Relaxed structures: SiO2

Biaxial strain was applied to SiO2 in the (001) plane. Positive strain is tensile. The atoms and the rest of the lattice relaxed, so that the only stress is the imposed one.

SiO2 (Pna21), -3% biaxial strain in the (001) plane, relaxed in PBE (Quantum ESPRESSO):
{"group": "Pna2_1", "cell": {"a": 4.979, "b": 6.897, "c": 5.101}, "sites": [["O", "4a", 0.0189, 0.5528, 0.3019], ["O", "4a", 0.1351, 0.1881, 0.4482], ["Si", "4a", 0.0553, 0.6236, 0.9999]]}

SiO2 (Pna21), -1.5% biaxial strain in the (001) plane, relaxed in PBE (Quantum ESPRESSO):
{"group": "Pna2_1", "cell": {"a": 5.056, "b": 7.003, "c": 5.091}, "sites": [["O", "4a", 0.0161, 0.5517, 0.3017], ["O", "4a", 0.1517, 0.1965, 0.4485], ["Si", "4a", 0.047, 0.6244, 0.9998]]}

SiO2 (Pna21), +1.5% biaxial strain in the (001) plane, relaxed in PBE (Quantum ESPRESSO):
{"group": "Pna2_1", "cell": {"a": 5.21, "b": 7.217, "c": 5.076}, "sites": [["O", "4a", 0.009, 0.5492, 0.3007], ["O", "4a", 0.1934, 0.2186, 0.4495], ["Si", "4a", 0.0266, 0.6256, 0.9998]]}

SiO2 (Pna21), +3% biaxial strain in the (001) plane, relaxed in PBE (Quantum ESPRESSO):
{"group": "Pna2_1", "cell": {"a": 5.287, "b": 7.323, "c": 5.072}, "sites": [["O", "4a", 0.0031, 0.5474, 0.2996], ["O", "4a", 0.2301, 0.2389, 0.4507], ["Si", "4a", 0.0093, 0.6261, 0.9997]]}

SiO2 (Pna21), +3% biaxial strain in the (001) plane, other dimensions held, relaxed in PBE (Quantum ESPRESSO):
{"group": "Pna2_1", "cell": {"a": 5.287, "b": 7.323, "c": 5.082}, "sites": [["O", "4a", 0.0032, 0.5466, 0.2986], ["O", "4a", 0.2286, 0.238, 0.4516], ["Si", "4a", 0.01, 0.6261, 0.9998]]}
